Crystal record: EuOs4Bi12 (Im-3)

The starting structure is that of BaOs4Sb12 (Im-3), with Ba replaced by Eu, and Sb replaced by Bi.

Method
VASP relaxed the atoms and the lattice in PBE+U, with PBE PAW potentials (Eu, Os, Bi), a 520 eV cutoff, Gaussian smearing of 0.1 eV, U = 6 eV on Eu f and 4×4×4 k-points along the computed cell's own vectors. The spins are collinear and spin–orbit coupling is left out, so no moment has an orbital part. An atom's moment is the part within a sphere round it, so the atoms' moments needn't add up to the cell's.

Computing times, on virtual CPUs of a shared Intel Xeon server
Method | k-points | Work | Runs | Total CPU time
PBE+U (VASP) | 4×4×4 | 1 cell of 17 atoms, relaxed | 2 | 21 min
A total includes any relaxation, mostly from another method's geometry, and further runs for band edges, spin states, other properties or references, whose cells and meshes can differ.

The PBE+U formation energy is against the pure elements, each relaxed by the same method, and has no fitted corrections. In a test on known compounds, such values lay typically 0.05 eV per atom from measured enthalpies, and over 0.18 in one case of ten.

Structure
The crystal is cubic (Im-3). Its 17-atom cell in POSCAR format:
EuOs4Bi12
1.0
-4.9221 4.9221 4.9221
4.9221 -4.9221 4.9221
4.9221 4.9221 -4.9221
Eu Os Bi
1 4 12
Direct
0 0 0
0 0 0.5
0.5 0 0
0 0.5 0
0.5 0.5 0.5
0.3352 0.1751 0.8399
0.6648 0.8249 0.1601
0.6648 0.5048 0.8399
0.3352 0.4952 0.1601
0.1751 0.8399 0.3352
0.8249 0.1601 0.6648
0.5048 0.8399 0.6648
0.4952 0.1601 0.3352
0.8399 0.3352 0.1751
0.1601 0.6648 0.8249
0.8399 0.6648 0.5048
0.1601 0.3352 0.4952

Spin moments in μB, in the same order of atoms:
PBE+U: 6.76 −0.04 −0.04 −0.04 −0.04 −0.01 −0.01 −0.01 −0.01 −0.01 −0.01 −0.01 −0.01 −0.01 −0.01 −0.01 −0.01

Results
Property | Method and value
Net spin moment of the 17-atom cell | PBE+U gives 6.82 μB
Formation energy | PBE+U gives 0.183 eV/atom
Volume | PBE+U gives 28.06 Å³ per atom

In PBE+U the state given has parallel spins, and no gap or one of under 0.1 eV. Its spins started with sizes of 7 μB on Eu. The crystal was relaxed from a start with parallel spins. No other order was tried, so the true one is left open. The relaxation kept the symmetry of the atoms and their starting spins. Any distortions of under 0.02 Å were then averaged out.

As the formation energy is positive, the crystal is unstable against its elements in this method.